Crystal record: Sr4CaHg (P4/mmm)

This crystal was built from Sr4CaZn (P4/mmm) by replacing Zn by Hg.

How was it computed?
The geometry is from r2SCAN (our DFT code, 500 eV cutoff) under symmetry constraints. Values from the hybrid HSE06 (our DFT code), PBEsol (our DFT code) and the machine-learned potential PET-OMAD-S follow a separate relaxation.

Computing times, on virtual CPUs of a shared AMD EPYC server
Method | k-points | One run
r2SCAN (our DFT code) | 10×10×3 | 74 s on 1 CPU
PBEsol (our DFT code) | 10×10×3 | 38 s on 1 CPU
r2SCAN+D3(BJ) (our DFT code) | 10×10×3 | 40 s on 1 CPU
r2SCAN-L (VASP) | 10×10×3 | not given
HSE06 (our DFT code) | 8×8×3 | 63 s on 6 CPUs
HSEsol (our DFT code) | 8×8×3 | 92 s on 6 CPUs
PET-OMAD-S | n/a | under 1 s on 1 CPU
One run is the wall time to compute the 6-atom cell from scratch, at fixed geometry with those k-points, plus any analysis of its bands, orbitals and charges, which differs between methods.

HSE06 tends to make a metal's bands too wide and its moments too large, so a GGA is often nearer to measurement. The density of states is a broadened average over interpolated bands, and can be 20% or more from the value at the Fermi level itself.

What does the calculation predict?
Property | r2SCAN | HSE06 | PBEsol | PET-OMAD-S
Formation energy (eV/atom) | −0.191 | −0.176 | −0.190 | −0.193
Volume per atom (Å³) | 45.41 | 46.22 | 42.58 | 42.43
Bulk modulus (GPa) | 17 | 15 | 17 | 16
Density of states at E_F (states/eV per atom) | 1.16 | 0.94 | 1.16 | n/a
Shear modulus (GPa) | 8 | 8 | 9 | 10
Debye temperature from elasticity (K) | 140 | 139 | 145 | 156
Highest phonon at Γ (cm⁻¹) | n/a | 124 | 128 | 129

It has no band gap in r2SCAN. It has none in HSE06 or HSEsol either.

What is known of its stability?
At 0 K, PBEsol finds no imaginary vibration at the zone centre.

Where are the atoms?
data_Sr4CaHg
_symmetry_space_group_name_H-M 'P4/mmm'
_symmetry_Int_Tables_number 123
_cell_length_a 4.067
_cell_length_b 4.067
_cell_length_c 16.469
_cell_angle_alpha 90
_cell_angle_beta 90
_cell_angle_gamma 90
loop_
_atom_site_label
_atom_site_fract_x
_atom_site_fract_y
_atom_site_fract_z
Ca1 0 0 0
Hg1 0.5 0.5 0.5
Sr1 0 0 0.3851
Sr2 0.5 0.5 0.1818